Relaxed structures: WZnAl2

The crystal structure of WZnAl2 was changed from I4/mmm to Pmm2 or I-4m2. The composition was held, and the atoms and the lattice relaxed within each structure's symmetry.

WZnAl2 (I4/mmm), relaxed in PBEsol (Quantum ESPRESSO):
{"group": "I4/mmm", "cell": {"a": 3.749, "c": 8.229}, "sites": [["Al", "4d", 0, 0.5, 0.25], ["W", "2a", 0, 0, 0], ["Zn", "2b", 0, 0, 0.5]]}

WZnAl2 (I4/mmm), relaxed in MS-PBEl (VASP):
{"group": "I4/mmm", "cell": {"a": 3.77, "c": 8.257}, "sites": [["Al", "4d", 0, 0.5, 0.25], ["W", "2a", 0, 0, 0], ["Zn", "2b", 0, 0, 0.5]]}

WZnAl2 (I4/mmm), relaxed in vdW-DF-cx (SIESTA):
{"group": "I4/mmm", "cell": {"a": 3.775, "c": 8.256}, "sites": [["Al", "4d", 0, 0.5, 0.25], ["W", "2a", 0, 0, 0], ["Zn", "2b", 0, 0, 0.5]]}

WZnAl2 (Pmm2), relaxed in PBEsol (Quantum ESPRESSO):
{"group": "Pmm2", "cell": {"a": 2.708, "b": 4.618, "c": 4.77}, "sites": [["Al", "1c", 0.5, 0, 0.4949], ["Al", "1d", 0.5, 0.5, 0.8419], ["W", "1a", 0, 0, 0], ["Zn", "1b", 0, 0.5, 0.3346]]}

WZnAl2 (Pmm2), relaxed in MS-PBEl (VASP):
{"group": "Pmm2", "cell": {"a": 2.722, "b": 4.637, "c": 4.796}, "sites": [["Al", "1c", 0.5, 0, 0.4949], ["Al", "1d", 0.5, 0.5, 0.8432], ["W", "1a", 0, 0, 0.9995], ["Zn", "1b", 0, 0.5, 0.3338]]}

WZnAl2 (Pmm2), relaxed in vdW-DF-cx (SIESTA):
{"group": "Pmm2", "cell": {"a": 2.717, "b": 4.646, "c": 4.801}, "sites": [["Al", "1c", 0.5, 0, 0.4943], ["Al", "1d", 0.5, 0.5, 0.8413], ["W", "1a", 0, 0, 0.9999], ["Zn", "1b", 0, 0.5, 0.336]]}

WZnAl2 (I-4m2), relaxed in MS-PBEl (VASP):
{"group": "I-4m2", "cell": {"a": 3.709, "c": 8.467}, "sites": [["Al", "2b", 0, 0, 0.5], ["Al", "2c", 0, 0.5, 0.25], ["W", "2a", 0, 0, 0], ["Zn", "2d", 0, 0.5, 0.75]]}

WZnAl2 (I-4m2), relaxed in vdW-DF-cx (SIESTA):
{"group": "I-4m2", "cell": {"a": 3.718, "c": 8.483}, "sites": [["Al", "2b", 0, 0, 0.5], ["Al", "2c", 0, 0.5, 0.25], ["W", "2a", 0, 0, 0], ["Zn", "2d", 0, 0.5, 0.75]]}
